Relaxed structures: Ga2PAs

Biaxial strain was applied to Ga2PAs in the (0001) plane. Positive strain is tensile. Indices refer to the conventional cell of the ordered crystal (R3m). On the cubic axes of the simpler crystal in which P and As aren't told apart, (0001) is of the type {111}. The atoms and the rest of the lattice relaxed, so that the only stress is the imposed one.

Ga2PAs (R3m), -1% biaxial strain in the (0001) plane, relaxed in PBEsol (VASP):
{"group": "R3m", "cell": {"a": 3.883, "c": 19.313}, "sites": [["As", "3a", 0, 0, 0.6244], ["Ga", "3a", 0, 0, 0.003], ["Ga", "3a", 0, 0, 0.4977], ["P", "3a", 0, 0, 0.1248]]}

Ga2PAs (R3m), +1% biaxial strain in the (0001) plane, relaxed in PBEsol (VASP):
{"group": "R3m", "cell": {"a": 3.961, "c": 19.139}, "sites": [["As", "3a", 0, 0, 0.6252], ["Ga", "3a", 0, 0, 0.0023], ["Ga", "3a", 0, 0, 0.4972], ["P", "3a", 0, 0, 0.1254]]}

Ga2PAs (R3m), +2% biaxial strain in the (0001) plane, relaxed in PBEsol (VASP):
{"group": "R3m", "cell": {"a": 4.0, "c": 19.057}, "sites": [["As", "3a", 0, 0, 0.3745], ["Ga", "3a", 0, 0, 0.5031], ["Ga", "3a", 0, 0, 0.9981], ["P", "3a", 0, 0, 0.8744]]}

Ga2PAs (R3m), +2% biaxial strain in the (0001) plane, other dimensions held, relaxed in PBEsol (VASP):
{"group": "R3m", "cell": {"a": 4.0, "c": 19.223}, "sites": [["As", "3a", 0, 0, 0.3747], ["Ga", "3a", 0, 0, 0.5029], ["Ga", "3a", 0, 0, 0.9979], ["P", "3a", 0, 0, 0.8746]]}
